Computed properties of Zn2Mn2AsSb (P4mm)

Zn2Mn2AsSb was modelled from Cu2Mn2AsSb (P4mm; itself made from Cu2As by substitution) by replacing Cu by Zn.

Method
PBEsol: plane-wave DFT (VASP), gave the structure
PET-OMat-S: machine-learned potential, relaxed for itself

Computing times, on virtual CPUs of a shared server
Method | k-points | One run
PBEsol (VASP) | 9×9×5 | 2.8 min on 1 CPU
PET-OMat-S | n/a | under 1 s on 1 CPU
One run is the wall time to compute the 6-atom cell from scratch, at fixed geometry with those k-points, plus any analysis of its bands, orbitals and charges, which differs between methods.

The density of states is a broadened average over interpolated bands, and can be 20% or more from the value at the Fermi level itself. The formation energy's elemental references include antiferromagnetic fcc Mn. Bulk Zn2Mn2AsSb was computed with one antiparallel order, which can lower its symmetry. At its relaxed geometry under PBEsol, the parallel order ends about 70 meV per magnetic atom higher, and no other order was tried.

Structure
The crystal is tetragonal (P4mm). Its primitive cell in POSCAR format:
Zn2Mn2AsSb
1.0
3.5425 0 0
0 -3.5425 0
0 0 -7.4092
Mn Zn As Sb
2 2 1 1
Direct
0.5 0.5 0.7286
0 0 0.2739
0.5 0 0.002
0 0.5 0.002
0.5 0.5 0.3628
0 0 0.6307

Stability
At 0 K, PET-OMat-S finds it unstable, with imaginary vibration in a supercell of 24 atoms (down to 43i cm⁻¹). In PBEsol it is unstable against its elements.

Properties
Property | Method and value
Formation energy (eV/atom) | PBEsol gives 0.046, PET-OMat-S gives 0.060
Spin moment per atom (μB) | PBEsol gives 0.04
Volume per atom (Å³) | PBEsol gives 15.50, PET-OMat-S gives 16.75
Bulk modulus (GPa) | PET-OMat-S gives 17
Density of states at E_F (states/eV per atom) | PBEsol gives 0.69

It has no band gap in PBEsol, and the states at the Fermi level are mainly Mn d.